Computed properties of Au2I3 (R-3c)

This crystal was built from Ag2I3 (R-3c; itself made from Ag2Br3 by substitution) by replacing Ag by Au.

How was it computed?
Structure relaxed by PBEsol in the program Quantum ESPRESSO. Relaxed separately: the machine-learned potential PET-MAD-S 1.6.

Computing times, on virtual CPUs of a shared server
Method | k-points | One run
PBEsol (Quantum ESPRESSO) | 6×6×6 | 2.5 min on 8 CPUs
LAK (VASP) | 6×6×6 | not given
PET-MAD-S 1.6 | n/a | under 1 s on 1 CPU
One run is the wall time to compute the 10-atom cell from scratch, at fixed geometry with those k-points, plus any analysis of its bands, orbitals and charges, which differs between methods.

A machine-learned potential finds that this structure, once disturbed, distorts and gains at least 125 meV per atom. The density of states is a broadened average over interpolated bands, and can be 20% or more from the value at the Fermi level itself. The formation energy's elemental references include the I2 molecule.

What does the calculation predict?
Formation energy (eV/atom): PBEsol gives −0.078, PET-MAD-S 1.6 gives −0.053
Volume per atom (Å³): PBEsol gives 30.03, PET-MAD-S 1.6 gives 31.39
Density of states at E_F (states/eV per atom): PBEsol gives 0.82
Highest phonon at Γ (cm⁻¹): PET-MAD-S 1.6 gives 124

It has no band gap in PBEsol, and the states at the Fermi level are mainly I p and Au d.

What is known of its stability?
At 0 K, local-orbital PBE in the program SIESTA finds it unstable, with imaginary vibration at the zone centre (down to 33i cm⁻¹).

Where are the atoms?
The crystal is trigonal (R-3c). Its primitive cell in extended XYZ format, in Å:
10
Lattice="3.6094 2.0839 6.6534 -3.6094 2.0839 6.6534 0 -4.1678 6.6534" pbc="T T T"
Au 0 0 6.778
Au 0 0 3.202
Au 0 0 16.759
Au 0 0 13.182
I 1.163 2.153 8.317
I -2.446 -0.069 8.317
I 1.283 -2.084 8.317
I -1.283 2.084 11.643
I 2.446 0.069 11.643
I -1.163 -2.153 11.643